Cubic W6PtCo from first principles

W6PtCo was modelled from Mo6PtAl (Pm-3; itself made from Mo3Al by substitution) by replacing Mo by W, then replacing Al by Co.

How was it computed?
The geometry is from PBEsol (Quantum ESPRESSO, 50 Ry cutoff) under symmetry constraints. Values from the machine-learned potential PET-OMat-S follow a separate relaxation.

Computing times, on virtual CPUs of a shared server
Method | k-points | One run
PBEsol (Quantum ESPRESSO) | 7×7×7 | 2.4 min on 8 CPUs
PET-OMat-S | n/a | under 1 s on 1 CPU
One run is the wall time to compute the 8-atom cell from scratch, at fixed geometry with those k-points, plus any analysis of its bands, orbitals and charges, which differs between methods.

The density of states is a broadened average over interpolated bands, and can be 20% or more from the value at the Fermi level itself. The spins were started parallel, and another order may lie lower.

Where are the atoms?
{"space_group": "Pm-3 (No. 200)", "abc_angstrom": [4.933, 4.933, 4.933], "angles": [90, 90, 90], "sites": [["Co", "1a", 0, 0, 0], ["W", "6g", 0, 0.2465, 0.5], ["Pt", "1b", 0.5, 0.5, 0.5]]}

What is known of its stability?
At 0 K, PET-OMat-S finds no imaginary vibration in a supercell of 64 atoms. In PBEsol it is unstable against its elements.

What does the calculation predict?
Property | Method and value
Formation energy (eV/atom) | PBEsol gives 0.084, PET-OMat-S gives 0.107
Spin moment per atom (μB) | PBEsol gives 0.21
Volume per atom (Å³) | PBEsol gives 15.01, PET-OMat-S gives 15.51
Bulk modulus (GPa) | PET-OMat-S gives 283
Density of states at E_F (states/eV per atom) | PBEsol gives 1.06

It has no band gap in PBEsol, and the states at the Fermi level are mainly W d and Co d.